Relaxed structures: KMgCuS2

Hydrostatic pressure was applied to KMgCuS2. The atoms and the lattice relaxed at each pressure.

KMgCuS2 (P2/c), relaxed in HSE06:
{"group": "P2/c", "cell": {"a": 7.112, "b": 5.453, "c": 6.504, "beta": 105.55}, "sites": [["Cu", "2b", 0.5, 0.5, 0], ["K", "2e", 0, 0.276, 0.25], ["Mg", "2f", 0.5, 0.0042, 0.75], ["S", "4g", 0.285, 0.2126, 0.9387]]}

KMgCuS2 (P2/c), relaxed in HISS:
{"group": "P2/c", "cell": {"a": 7.076, "b": 5.476, "c": 6.476, "beta": 105.65}, "sites": [["Cu", "2b", 0.5, 0.5, 0], ["K", "2e", 0, 0.275, 0.25], ["Mg", "2f", 0.5, 0.0045, 0.75], ["S", "4g", 0.2861, 0.2128, 0.9388]]}

KMgCuS2 (P2/c), at 1.5 GPa, relaxed in r2SCAN:
{"group": "P2/c", "cell": {"a": 7.11, "b": 5.384, "c": 6.168, "beta": 109.76}, "sites": [["Cu", "2b", 0.5, 0.5, 0], ["K", "2e", 0, 0.2723, 0.25], ["Mg", "2f", 0.5, 0.0026, 0.75], ["S", "4g", 0.2751, 0.2199, 0.9132]]}

KMgCuS2 (P2/c), at 1.5 GPa, relaxed in PBEsol:
{"group": "P2/c", "cell": {"a": 7.057, "b": 5.289, "c": 6.142, "beta": 109.65}, "sites": [["Cu", "2b", 0.5, 0.5, 0], ["K", "2e", 0, 0.2718, 0.25], ["Mg", "2f", 0.5, 0.0024, 0.75], ["S", "4g", 0.2703, 0.2213, 0.912]]}

KMgCuS2 (P2/c), at 1.5 GPa, relaxed in HSE06:
{"group": "P2/c", "cell": {"a": 7.041, "b": 5.398, "c": 6.301, "beta": 107.61}, "sites": [["Cu", "2b", 0.5, 0.5, 0], ["K", "2e", 0, 0.2753, 0.25], ["Mg", "2f", 0.5, 0.0033, 0.75], ["S", "4g", 0.2775, 0.2151, 0.9259]]}

KMgCuS2 (P2/c), at 1.5 GPa, relaxed in HISS:
{"group": "P2/c", "cell": {"a": 7.005, "b": 5.416, "c": 6.285, "beta": 107.67}, "sites": [["Cu", "2b", 0.5, 0.5, 0], ["K", "2e", 0, 0.275, 0.25], ["Mg", "2f", 0.5, 0.0037, 0.75], ["S", "4g", 0.2786, 0.215, 0.9265]]}

KMgCuS2 (P2/c), at 3 GPa, relaxed in r2SCAN:
{"group": "P2/c", "cell": {"a": 7.232, "b": 5.39, "c": 5.951, "beta": 114.18}, "sites": [["Cu", "2b", 0.5, 0.5, 0], ["K", "2e", 0, 0.2694, 0.25], ["Mg", "2f", 0.5, 0.0001, 0.75], ["S", "4g", 0.2702, 0.223, 0.8856]]}

KMgCuS2 (P2/c), at 3 GPa, relaxed in PBEsol:
{"group": "P2/c", "cell": {"a": 7.183, "b": 5.305, "c": 5.909, "beta": 114.25}, "sites": [["Cu", "2b", 0.5, 0.5, 0], ["K", "2e", 0, 0.2684, 0.25], ["Mg", "2f", 0.5, 0, 0.25], ["S", "4g", 0.2651, 0.2249, 0.8827]]}

KMgCuS2 (P2/c), at 3 GPa, relaxed in HSE06:
{"group": "P2/c", "cell": {"a": 7.217, "b": 5.441, "c": 5.988, "beta": 113.79}, "sites": [["Cu", "2b", 0.5, 0.5, 0], ["K", "2e", 0, 0.2696, 0.25], ["Mg", "2f", 0.5, 0.0004, 0.75], ["S", "4g", 0.2717, 0.2205, 0.8891]]}

KMgCuS2 (P2/c), at 3 GPa, relaxed in HISS:
{"group": "P2/c", "cell": {"a": 7.22, "b": 5.456, "c": 5.978, "beta": 114.4}, "sites": [["Cu", "2b", 0.5, 0.5, 0], ["K", "2e", 0, 0.2696, 0.25], ["Mg", "2f", 0.5, 0.0001, 0.75], ["S", "4g", 0.2729, 0.2201, 0.8868]]}

KMgCuS2 (P2/c), at 4.5 GPa, relaxed in r2SCAN:
{"group": "P2/c", "cell": {"a": 7.152, "b": 5.347, "c": 5.858, "beta": 114.13}, "sites": [["Cu", "2b", 0.5, 0.5, 0], ["K", "2e", 0, 0.2698, 0.25], ["Mg", "2f", 0.5, 0.0002, 0.25], ["S", "4g", 0.2665, 0.2237, 0.8833]]}

KMgCuS2 (P2/c), at 4.5 GPa, relaxed in PBEsol:
{"group": "P2/c", "cell": {"a": 7.1, "b": 5.267, "c": 5.813, "beta": 114.16}, "sites": [["Cu", "2b", 0.5, 0.5, 0], ["K", "2e", 0, 0.2686, 0.25], ["Mg", "2f", 0.5, 0.0001, 0.25], ["S", "4g", 0.2614, 0.2256, 0.8807]]}

KMgCuS2 (P2/c), at 4.5 GPa, relaxed in HISS:
{"group": "P2/c", "cell": {"a": 7.133, "b": 5.408, "c": 5.883, "beta": 114.31}, "sites": [["Cu", "2b", 0.5, 0.5, 0], ["K", "2e", 0, 0.2701, 0.25], ["Mg", "2f", 0.5, 0.0003, 0.75], ["S", "4g", 0.2689, 0.2209, 0.8848]]}
